Relaxed structures: VS2

The amount of Al in VS2 was varied, by putting it in place of one V atom in cells of 27 and 12 atoms. In each cell the atoms and the lattice relaxed.

VS2 (P-3m1), spin-polarized, relaxed in BEEF-vdW (VASP) (doubtful: it relaxed to a cell whose proportions differ from the given one's by over 8%):
{"group": "P-3m1", "cell": {"a": 3.217, "c": 6.3}, "sites": [["S", "2d", "1/3", "2/3", 0.2314], ["V", "1a", 0, 0, 0]]}

Al substituting for V in VS2 (P-3m1), 11.1% Al, spin-polarized, relaxed in rVV10 (our DFT code):
{"group": "R-3m", "cell": {"a": 9.856, "c": 17.266}, "sites": [["Al", "3a", 0, 0, 0], ["S", "18h", 0.1068, 0.5534, 0.5857], ["S", "18h", 0.1105, 0.221, 0.5831], ["S", "18h", 0.1107, 0.2213, 0.2481], ["V", "6c", 0, 0, 0.3334], ["V", "18f", 0, 0.3412, 0]]}

Al substituting for V in VS2 (P-3m1), 11.1% Al, spin-polarized, relaxed in BEEF-vdW (VASP) (doubtful: it relaxed to a cell whose proportions differ from the given one's by over 8%):
{"group": "R-3m", "cell": {"a": 9.786, "c": 18.685}, "sites": [["Al", "3a", 0, 0, 0], ["S", "18h", 0.1071, 0.5535, 0.5918], ["S", "18h", 0.1105, 0.2211, 0.5898], ["S", "18h", 0.1106, 0.2213, 0.2547], ["V", "6c", 0, 0, 0.3332], ["V", "18f", 0, 0.3408, 0]]}

Al substituting for V in VS2 (P-3m1), 11.1% Al, spin-polarized, relaxed in r2SCAN+D3(BJ) (VASP) (doubtful):
{"group": "R-3m", "cell": {"a": 9.771, "c": 17.115}, "sites": [["Al", "3a", 0, 0, 0], ["S", "18h", 0.1077, 0.5538, 0.5863], ["S", "18h", 0.1107, 0.2215, 0.5838], ["S", "18h", 0.1108, 0.2216, 0.2485], ["V", "6c", 0, 0, 0.3335], ["V", "18f", 0, 0.3406, 0]]}

Al substituting for V in VS2 (P-3m1), 25% Al, spin-polarized, relaxed in rVV10 (our DFT code):
{"group": "P-3m1", "cell": {"a": 6.686, "c": 5.671}, "sites": [["Al", "1a", 0, 0, 0], ["S", "2d", "1/3", "2/3", 0.2515], ["S", "6i", 0.1684, 0.3368, 0.7531], ["V", "3e", 0, 0.5, 0]]}

Al substituting for V in VS2 (P-3m1), 25% Al, spin-polarized, relaxed in BEEF-vdW (VASP) (doubtful: it relaxed to a cell whose proportions differ from the given one's by over 8%):
{"group": "P-3m1", "cell": {"a": 6.629, "c": 6.182}, "sites": [["Al", "1a", 0, 0, 0], ["S", "2d", "1/3", "2/3", 0.2299], ["S", "6i", 0.1683, 0.3366, 0.7729], ["V", "3e", 0, 0.5, 0]]}

Al substituting for V in VS2 (P-3m1), 25% Al, spin-polarized, relaxed in r2SCAN+D3(BJ) (VASP):
{"group": "P-3m1", "cell": {"a": 6.591, "c": 5.657}, "sites": [["Al", "1a", 0, 0, 0], ["S", "2d", "1/3", "2/3", 0.2491], ["S", "6i", 0.1681, 0.3362, 0.7551], ["V", "3e", 0, 0.5, 0]]}
